Relaxed structures: NiAgAl3

One point defect at a time was put into NiAgAl3: Ag-on-Ni antisite; Ag vacancy. The perfect cell has 45 atoms. Its lattice was held, and the atoms relaxed.

NiAgAl3 (P3m1), relaxed in r2SCAN:
{"group": "P3m1", "cell": {"a": 4.176, "c": 5.101}, "sites": [["Ag", "1c", "2/3", "1/3", 0.1668], ["Al", "1a", 0, 0, 0.9302], ["Al", "1b", "1/3", "2/3", 0.3811], ["Al", "1c", "2/3", "1/3", 0.6638], ["Ni", "1b", "1/3", "2/3", 0.8582]]}

NiAgAl3 (P3m1), relaxed in r2SCAN+rVV10:
{"group": "P3m1", "cell": {"a": 4.166, "c": 5.089}, "sites": [["Ag", "1c", "2/3", "1/3", 0.1664], ["Al", "1a", 0, 0, 0.931], ["Al", "1b", "1/3", "2/3", 0.3807], ["Al", "1c", "2/3", "1/3", 0.6633], ["Ni", "1b", "1/3", "2/3", 0.8585]]}

A neutral Ag-on-Ni antisite in NiAgAl3 (P3m1), 45-atom cell, relaxed in r2SCAN:
{"group": "R3m", "cell": {"a": 12.527, "c": 15.302}, "sites": [["Ag", "3a", 0, 0, 0.7296], ["Ag", "9b", 0.1096, 0.5548, 0.8334], ["Ag", "9b", 0.1102, 0.2204, 0.5001], ["Ag", "9b", 0.1111, 0.2222, 0.8337], ["Al", "3a", 0, 0, 0.2368], ["Al", "3a", 0, 0, 0.5631], ["Al", "3a", 0, 0, 0.9115], ["Al", "9b", 0.0998, 0.5499, 0.3311], ["Al", "9b", 0.1104, 0.2207, 0.3316], ["Al", "9b", 0.1111, 0.2221, 0.9993], ["Al", "9b", 0.2172, 0.4345, 0.4239], ["Al", "9b", 0.2207, 0.1104, 0.0915], ["Al", "9b", 0.2221, 0.1111, 0.4203], ["Al", "18c", 0.0015, 0.3344, 0.904], ["Ni", "3a", 0, 0, 0.0671], ["Ni", "3a", 0, 0, 0.3949], ["Ni", "18c", 0.0005, 0.3324, 0.063]]}

A neutral Ag-on-Ni antisite in NiAgAl3 (P3m1), 45-atom cell, relaxed in PBEsol:
{"group": "R3m", "cell": {"a": 12.498, "c": 15.264}, "sites": [["Ag", "3a", 0, 0, 0.7299], ["Ag", "9b", 0.1096, 0.5548, 0.8329], ["Ag", "9b", 0.1101, 0.2202, 0.4996], ["Ag", "9b", 0.1111, 0.2222, 0.8332], ["Al", "3a", 0, 0, 0.2366], ["Al", "3a", 0, 0, 0.5634], ["Al", "3a", 0, 0, 0.911], ["Al", "9b", 0.0997, 0.5498, 0.3307], ["Al", "9b", 0.1104, 0.2208, 0.3312], ["Al", "9b", 0.111, 0.2221, 0.9989], ["Al", "9b", 0.2174, 0.4348, 0.4247], ["Al", "9b", 0.2207, 0.1104, 0.0923], ["Al", "9b", 0.2221, 0.1111, 0.4209], ["Al", "18c", 0.0015, 0.3344, 0.9037], ["Ni", "3a", 0, 0, 0.0673], ["Ni", "3a", 0, 0, 0.3953], ["Ni", "18c", 0.0004, 0.3324, 0.0635]]}

A neutral Ag-on-Ni antisite in NiAgAl3 (P3m1), 45-atom cell, relaxed in r2SCAN+rVV10:
{"group": "R3m", "cell": {"a": 12.497, "c": 15.268}, "sites": [["Ag", "3a", 0, 0, 0.063], ["Ag", "9b", 0.1096, 0.5548, 0.1665], ["Ag", "9b", 0.1102, 0.2203, 0.8333], ["Ag", "9b", 0.1111, 0.2222, 0.1669], ["Al", "3a", 0, 0, 0.2447], ["Al", "3a", 0, 0, 0.5701], ["Al", "3a", 0, 0, 0.8965], ["Al", "9b", 0.0999, 0.5499, 0.6643], ["Al", "9b", 0.1104, 0.2208, 0.6648], ["Al", "9b", 0.1111, 0.2221, 0.3325], ["Al", "9b", 0.2173, 0.4346, 0.7575], ["Al", "9b", 0.2207, 0.1104, 0.4251], ["Al", "9b", 0.2221, 0.1111, 0.7538], ["Al", "18c", 0.0015, 0.3343, 0.2373], ["Ni", "3a", 0, 0, 0.4004], ["Ni", "3a", 0, 0, 0.7283], ["Ni", "18c", 0.0005, 0.3324, 0.3965]]}

A neutral Ag vacancy in NiAgAl3 (P3m1), 45-atom cell, relaxed in r2SCAN:
{"group": "R3m", "cell": {"a": 12.527, "c": 15.302}, "sites": [["Ag", "3a", 0, 0, 0.281], ["Ag", "3a", 0, 0, 0.9423], ["Ag", "18c", 0.0005, 0.3334, 0.2776], ["Al", "3a", 0, 0, 0.1101], ["Al", "3a", 0, 0, 0.4557], ["Al", "3a", 0, 0, 0.7718], ["Al", "9b", 0.1073, 0.2145, 0.5412], ["Al", "9b", 0.1109, 0.2218, 0.864], ["Al", "9b", 0.1109, 0.2219, 0.1966], ["Al", "9b", 0.2077, 0.1039, 0.6767], ["Al", "9b", 0.2204, 0.1102, 0.3502], ["Al", "9b", 0.2216, 0.4433, 0.6827], ["Al", "18c", 0.0016, 0.3381, 0.1097], ["Ni", "9b", 0.2215, 0.443, 0.5058], ["Ni", "9b", 0.2217, 0.4434, 0.176], ["Ni", "9b", 0.2222, 0.4443, 0.8418]]}

A neutral Ag vacancy in NiAgAl3 (P3m1), 45-atom cell, relaxed in PBEsol:
{"group": "R3m", "cell": {"a": 12.498, "c": 15.264}, "sites": [["Ag", "3a", 0, 0, 0.2804], ["Ag", "3a", 0, 0, 0.9417], ["Ag", "18c", 0.0002, 0.334, 0.9437], ["Al", "3a", 0, 0, 0.1095], ["Al", "3a", 0, 0, 0.4552], ["Al", "3a", 0, 0, 0.7713], ["Al", "9b", 0.1068, 0.2136, 0.5432], ["Al", "9b", 0.1109, 0.2218, 0.1972], ["Al", "9b", 0.111, 0.2219, 0.865], ["Al", "9b", 0.2072, 0.1036, 0.6764], ["Al", "9b", 0.2202, 0.1101, 0.3496], ["Al", "9b", 0.2215, 0.443, 0.6823], ["Al", "18c", 0.0018, 0.3389, 0.1092], ["Ni", "9b", 0.2214, 0.4427, 0.5064], ["Ni", "9b", 0.2216, 0.4432, 0.1761], ["Ni", "9b", 0.2221, 0.4443, 0.842]]}

A neutral Ag vacancy in NiAgAl3 (P3m1), 45-atom cell, relaxed in r2SCAN+rVV10:
{"group": "R3m", "cell": {"a": 12.497, "c": 15.268}, "sites": [["Ag", "3a", 0, 0, 0.2807], ["Ag", "3a", 0, 0, 0.9421], ["Ag", "18c", 0, 0.3338, 0.944], ["Al", "3a", 0, 0, 0.1099], ["Al", "3a", 0, 0, 0.4554], ["Al", "3a", 0, 0, 0.7717], ["Al", "9b", 0.1071, 0.2142, 0.5418], ["Al", "9b", 0.1109, 0.2218, 0.1968], ["Al", "9b", 0.1109, 0.2219, 0.8644], ["Al", "9b", 0.2076, 0.1038, 0.6767], ["Al", "9b", 0.2204, 0.1102, 0.35], ["Al", "9b", 0.2216, 0.4433, 0.6826], ["Al", "18c", 0.0016, 0.3383, 0.1095], ["Ni", "9b", 0.2215, 0.4429, 0.506], ["Ni", "9b", 0.2217, 0.4433, 0.176], ["Ni", "9b", 0.2221, 0.4443, 0.8418]]}
